Relaxed structures: PdPb2

Films of PdPb2 with (101) faces were cut to different thicknesses. Each has the bulk's composition, and bare surfaces. The in-plane lattice was held at the bulk's, and all atoms relaxed.

The (101) surface of PdPb2 (I4/mcm), 4.5 Å film, relaxed in PBE (VASP):
6
Lattice="5.7835 0.0001 0 -1.5241 5.5791 0 0 0 16.0511" pbc="T T F"
Pb 2.078 4.59 6.47
Pb 5.005 2.049 7.184
Pd -0.891 5.143 7.205
Pd 0.892 3.688 8.846
Pb 2.302 1.203 8.867
Pb 3.705 4.241 9.581

The (101) surface of PdPb2 (I4/mcm), 6.8 Å film, relaxed in PBE (VASP):
9
Lattice="5.7835 0.0001 0 -1.5241 5.5791 0 0 0 18.3178" pbc="T T F"
Pb 2.106 4.303 6.658
Pb 5.137 2.074 7.08
Pd -0.955 4.987 7.209
Pb 2.313 1.259 8.593
Pd 0.682 3.729 9.159
Pb 3.653 4.651 9.725
Pd 2.327 2.481 11.109
Pb 5.22 2.011 11.238
Pb 0.861 5.254 11.66

The (101) surface of PdPb2 (I4/mcm), 11.3 Å film, relaxed in PBE (VASP):
15
Lattice="5.7835 0.0001 0 -1.5241 5.5791 0 0 0 22.8511" pbc="T T F"
Pb 1.982 4.421 6.581
Pb 5.171 2.143 7.048
Pd -0.911 5.077 7.187
Pb 2.34 1.311 8.672
Pd 0.693 3.754 9.226
Pb 3.54 4.545 9.574
Pb 5.163 1.851 11.015
Pd 2.229 2.594 11.426
Pb 0.738 5.229 11.837
Pb 3.765 4.373 13.277
Pd 3.752 1.419 13.625
Pb 0.962 2.363 14.179
Pd 5.452 0.22 15.665
Pb 1.018 5.314 15.803
Pb 4.056 2.838 16.27
